Relaxed structures: In3GaP4

Biaxial strain was applied to In3GaP4 in the (001) plane. Positive strain is tensile. The atoms and the rest of the lattice relaxed, so that the only stress is the imposed one.

In3GaP4 (Pmm2), -1.5% biaxial strain in the (001) plane, relaxed in PBEsol (VASP):
{"group": "Pmm2", "cell": {"a": 4.012, "b": 8.041, "c": 5.857}, "sites": [["Ga", "1a", 0, 0, 0.7522], ["In", "1b", 0, 0.5, 0.7494], ["In", "2h", 0.5, 0.2404, 0.2503], ["P", "1c", 0.5, 0, 0.5296], ["P", "1d", 0.5, 0.5, 0.49], ["P", "2g", 0, 0.2368, 0.989]]}

In3GaP4 (Pmm2), +1.5% biaxial strain in the (001) plane, relaxed in PBEsol (VASP):
{"group": "Pmm2", "cell": {"a": 4.134, "b": 8.286, "c": 5.674}, "sites": [["Ga", "1a", 0, 0, 0.7531], ["In", "1b", 0, 0.5, 0.7486], ["In", "2h", 0.5, 0.2407, 0.2503], ["P", "1c", 0.5, 0, 0.5299], ["P", "1d", 0.5, 0.5, 0.4896], ["P", "2g", 0, 0.2371, 0.989]]}

In3GaP4 (Pmm2), +3% biaxial strain in the (001) plane, relaxed in PBEsol (VASP):
{"group": "Pmm2", "cell": {"a": 4.195, "b": 8.409, "c": 5.578}, "sites": [["Ga", "1a", 0, 0, 0.7537], ["In", "1b", 0, 0.5, 0.7481], ["In", "2h", 0.5, 0.2408, 0.2504], ["P", "1c", 0.5, 0, 0.5303], ["P", "1d", 0.5, 0.5, 0.4893], ["P", "2g", 0, 0.2373, 0.989]]}

In3GaP4 (Pmm2), +3% biaxial strain in the (001) plane, other dimensions held, relaxed in PBEsol (VASP):
{"group": "Pmm2", "cell": {"a": 4.195, "b": 8.409, "c": 5.766}, "sites": [["Ga", "1a", 0, 0, 0.7542], ["In", "1b", 0, 0.5, 0.7476], ["In", "2h", 0.5, 0.2409, 0.2503], ["P", "1c", 0.5, 0, 0.529], ["P", "1d", 0.5, 0.5, 0.4898], ["P", "2g", 0, 0.2374, 0.9894]]}
